Relaxed structures: AlH3

In AlH3, every Al atom was replaced by B, Tl or Bi. Each began in the structure of AlH3, and the atoms and the lattice relaxed within its symmetry.

BH3 (Pm-3m), unstable to distortion according to a learned potential, relaxed in PBEsol (Quantum ESPRESSO):
{"group": "Pm-3m", "cell": {"a": 2.799}, "sites": [["B", "1a", 0, 0, 0], ["H", "3d", 0, 0, 0.5]]}

BH3 (Pm-3m), unstable to distortion according to a learned potential, relaxed in LDA (SIESTA):
{"group": "Pm-3m", "cell": {"a": 2.825}, "sites": [["B", "1a", 0, 0, 0], ["H", "3d", 0, 0, 0.5]]}

TlH3 (Pm-3m), relaxed in PBEsol (Quantum ESPRESSO):
{"group": "Pm-3m", "cell": {"a": 3.896}, "sites": [["H", "3d", 0, 0, 0.5], ["Tl", "1a", 0, 0, 0]]}

TlH3 (Pm-3m), relaxed in LDA (SIESTA):
{"group": "Pm-3m", "cell": {"a": 3.874}, "sites": [["H", "3d", 0, 0, 0.5], ["Tl", "1a", 0, 0, 0]]}

BiH3 (Pm-3m), unstable to distortion according to a learned potential, relaxed in PBEsol (Quantum ESPRESSO):
{"group": "Pm-3m", "cell": {"a": 4.158}, "sites": [["Bi", "1a", 0, 0, 0], ["H", "3d", 0, 0, 0.5]]}

BiH3 (Pm-3m), unstable to distortion according to a learned potential, relaxed in LDA (SIESTA):
{"group": "Pm-3m", "cell": {"a": 4.133}, "sites": [["Bi", "1a", 0, 0, 0], ["H", "3d", 0, 0, 0.5]]}
